Relaxed structures: WO3

In WO3, one W atom in 8 was replaced by V or Mo. All runs used one cell of 32 atoms, in which the atoms and the lattice relaxed.

WO3 (Cmcm), relaxed in PBE (VASP):
{"group": "Cmcm", "cell": {"a": 5.512, "b": 5.537, "c": 7.537}, "sites": [["O", "4a", 0, 0, 0], ["O", "8g", 0.2478, 0.2674, 0.25], ["W", "4c", 0, 0.0573, 0.25]]}

V substituting for W in WO3 (Cmcm), 1 in 8, relaxed in PBE (VASP) (doubtful: the cells may differ in a second way, such as a distortion that only some of them made, so their differences needn't come from the stated change):
{"group": "Fmm2", "cell": {"a": 10.957, "b": 15.124, "c": 10.985}, "sites": [["O", "8c", 0, 0.1241, 0.6207], ["O", "8c", 0, 0.1256, 0.1232], ["O", "8d", 0.1205, 0, 0.4933], ["O", "8d", 0.1229, 0, 0.7437], ["O", "8d", 0.1231, 0, 0.9951], ["O", "8d", 0.1263, 0, 0.2468], ["O", "16e", 0.1251, 0.2486, 0.7533], ["O", "16e", 0.1253, 0.2486, 0.0029], ["O", "16e", 0.2475, 0.1251, 0.3728], ["V", "4a", 0, 0, 0.5869], ["W", "4a", 0, 0, 0.1388], ["W", "8b", 0.25, 0.25, 0.3955], ["W", "8c", 0, 0.245, 0.6454], ["W", "8d", 0.2275, 0, 0.8655]]}

Mo substituting for W in WO3 (Cmcm), 1 in 8, relaxed in PBE (VASP) (doubtful: the cells may differ in a second way, such as a distortion that only some of them made, so their differences needn't come from the stated change):
{"group": "Fmm2", "cell": {"a": 11.016, "b": 15.126, "c": 11.032}, "sites": [["Mo", "4a", 0, 0, 0.8416], ["O", "8c", 0, 0.1241, 0.8703], ["O", "8c", 0, 0.1257, 0.3715], ["O", "8d", 0.1223, 0, 0.2442], ["O", "8d", 0.123, 0, 0.9929], ["O", "8d", 0.1241, 0, 0.7413], ["O", "8d", 0.1257, 0, 0.4964], ["O", "16e", 0.124, 0.2491, 0.0031], ["O", "16e", 0.1259, 0.25, 0.253], ["O", "16e", 0.2489, 0.125, 0.6215], ["W", "4a", 0, 0, 0.3916], ["W", "8b", 0.25, 0.25, 0.1472], ["W", "8c", 0, 0.2491, 0.897], ["W", "8d", 0.2255, 0, 0.1172]]}
